Monoclinic Hf2ZrS3Se3 from first principles

The starting structure is that of HfS2 (P-3m1), with 1/2 of the S replaced by Se and 1/3 of the Hf replaced by Zr in one ordered arrangement.

Method
Structure relaxed by PBE+D3(BJ) in the program GPAW. Also run on that structure: the hybrid HSE06@PBE (GPAW). Relaxed separately: the machine-learned potential PET-OMAD-S+D3(BJ).

Computing times, on virtual CPUs of a shared server
Method | k-points | One run
PBE+D3(BJ) (GPAW) | 7×7×3 | 2.5 min on 6 CPUs
HSE06@PBE (GPAW) | 4×4×2 | 8.4 min on 2 CPUs
PET-OMAD-S+D3(BJ) | n/a | under 1 s on 1 CPU
One run is the wall time to compute the 9-atom cell from scratch, at fixed geometry with those k-points, plus any analysis of its bands, orbitals and charges, which differs between methods.

The formation energy's elemental references include the S8 molecule.

Structure
The crystal is monoclinic (Cm). Its primitive cell in POSCAR format:
Hf2ZrS3Se3
1.0
0 -3.6706 0
-6.7466 1.8353 -0.0991
2.3097 0 -8.3241
S Se Zr Hf
3 3 1 2
Direct
0.1924 0.3847 0.1412
0.8584 0.7168 0.4691
0.1415 0.283 0.5239
0.8008 0.6017 0.8691
0.4668 0.9335 0.2039
0.5354 0.0707 0.7962
0.3331 0.6662 0.6608
0.003 0.0059 0.0014
0.6687 0.3375 0.3343

Zr has 3 S at 2.55 to 2.56 and 3 Se at 2.68 Å.

Properties
Property | Method and value
Band gap (eV) | PBE+D3(BJ) gives 0.47, HSE06@PBE gives 1.31
Formation energy (eV/atom) | PBE+D3(BJ) gives −1.518, PET-OMAD-S+D3(BJ) gives −1.509
Volume per atom (Å³) | PBE+D3(BJ) gives 23.00, PET-OMAD-S+D3(BJ) gives 21.47
Bulk modulus (GPa) | PET-OMAD-S+D3(BJ) gives 45
Harmonic-mean hole mass (m_e) | PBE+D3(BJ) gives 0.36

In PBE+D3(BJ) the gap is indirect; the valence edge is mainly Se p and S p; the conduction edge is mainly Hf d and Zr d.

Stability
At 0 K, PET-OMAD-S+D3(BJ) finds no imaginary vibration in a supercell of 36 atoms.